Relaxed structures: Au2InSb

Films of Au2InSb were cut with (010) or (100) faces. Each has the bulk's composition, and bare surfaces. Indices refer to the conventional cell of the ordered crystal (P21/m). The in-plane lattice was held at the bulk's, and all atoms relaxed.

Au2InSb (P21/m), relaxed in PBE:
{"group": "P2_1/m", "cell": {"a": 5.685, "b": 5.734, "c": 5.756, "beta": 100.28}, "sites": [["Au", "2e", 0.19, 0.75, 0.967], ["Au", "2e", 0.2304, 0.25, 0.4297], ["In", "2e", 0.3001, 0.25, 0.9381], ["Sb", "2e", 0.26, 0.75, 0.4783]]}

The (010) surface of Au2InSb (P21/m), 8.6 Å film, relaxed in PBE:
12
Lattice="5.7556 -0.0037 0 -1.0109 5.5948 0 0 0 18.7434" pbc="T T F"
Au 2.216 1.233 6.485
In 5.074 1.711 6.517
Au -0.637 4.578 6.501
Sb 2.276 4.101 6.626
Au 5.467 1.107 9.372
Sb 2.581 1.428 9.372
In -0.402 3.955 9.372
Au 2.451 4.273 9.372
Sb 2.276 4.101 12.117
In 5.074 1.711 12.227
Au -0.637 4.578 12.243
Au 2.216 1.233 12.259

The (100) surface of Au2InSb (P21/m), 11.2 Å film, relaxed in PBE:
16
Lattice="5.7332 0 0 0 5.7556 0 0 0 21.967" pbc="T T F"
Au 1.433 4.376 6.302
Au 4.3 1.496 6.511
Sb 4.3 4.374 6.574
In 1.433 1.497 6.801
Au 4.3 4.38 9.307
In 4.3 1.503 9.419
Au 1.433 1.506 9.654
Sb 1.433 4.385 9.905
Sb 4.3 4.393 12.062
Au 4.3 1.515 12.313
In 1.433 1.519 12.549
Au 1.433 4.397 12.661
In 4.3 1.525 15.166
Sb 1.433 4.403 15.393
Au 1.433 1.525 15.456
Au 4.3 4.401 15.665
